Tetragonal Nb2TaCrN2 from first principles

This crystal was built from Nb2WCrN2 (P4mm; itself made from NbCrN by substitution) by replacing W by Ta.

The geometry is from PBEsol (VASP, 520 eV cutoff) under symmetry constraints. Values from the machine-learned potential PET-OMat-S follow a separate relaxation.

Computing times, on virtual CPUs of a shared server
Method | k-points | One run
PBEsol (VASP) | 13×13×5 | 1.7 min on 1 CPU
r2SCAN (VASP) | 13×13×5 | 1.9 min on 2 CPUs
PET-OMat-S | n/a | under 1 s on 1 CPU
One run is the wall time to compute the 6-atom cell from scratch, at fixed geometry with those k-points, plus any analysis of its bands, orbitals and charges, which differs between methods.

The properties listed below are for a state with no moment on Cr. The plasma energy is the unscreened one, from the bands' slopes on the Fermi surface, which was sampled on a fine grid of its own, and not on the k-mesh. It is not the plasmon's energy, which is shifted by transitions between bands. Among metals that have been measured, Drude fits to optical data mostly come within 10% of such values for simple and noble metals. They are up to about 40% lower for transition metals and their compounds, and lower still for strongly correlated ones. The mean over directions is a root mean square, and can be far from the value in any one direction: here the values in the basal plane and along c differ by a factor of up to 1.9. Spin-orbit coupling can matter with Ta: in tests on metals with 5d elements, it lowered the plasma energy by 5% typically and 17% at most. The product ρλ of resistivity and mean free path follows from the Fermi surface alone, which was sampled on a fine grid of its own, and not on the k-mesh. It assumes one mean free path λ for all electrons, and gives neither ρ nor λ by itself. The smaller it is, the less resistivity a thin film's or wire's surfaces add. As a guide to real films it is rough: among metals that have been measured, fits to resistivity against thickness match it for some, and are larger for most, at times tenfold. The mean over directions is a harmonic one, and can be far from the value in any one direction: here the values in the basal plane and along c differ by a factor of up to 2.8. Spin-orbit coupling can matter with Ta: in tests on W and Pt, it raised ρλ by 10 to 25%.

The crystal is tetragonal (P4mm). Its primitive cell in POSCAR format:
Nb2TaCrN2
1.0
3.0685 0 0
0 3.0685 0
0 0 7.5676
N Cr Nb Ta
2 1 2 1
Direct
0 0 0.1272
0.5 0.5 0.8634
0.5 0.5 0.6014
0.5 0.5 0.1594
0 0 0.8304
0 0 0.4184

Property | Method and value
Formation energy (eV/atom) | PBEsol gives −0.944, PET-OMat-S gives −0.740
Volume per atom (Å³) | PBEsol gives 11.88, PET-OMat-S gives 12.38
Drude plasma energy (mean over directions), in eV | PBEsol gives 4.98
Resistivity times mean free path, ρλ (mean over directions), in 10⁻¹⁶ Ω m² | PBEsol gives 11.3

It has no band gap in PBEsol, and the states at the Fermi level are mainly Cr d and Nb d.

At 0 K, PET-OMat-S finds no imaginary vibration in a supercell of 24 atoms.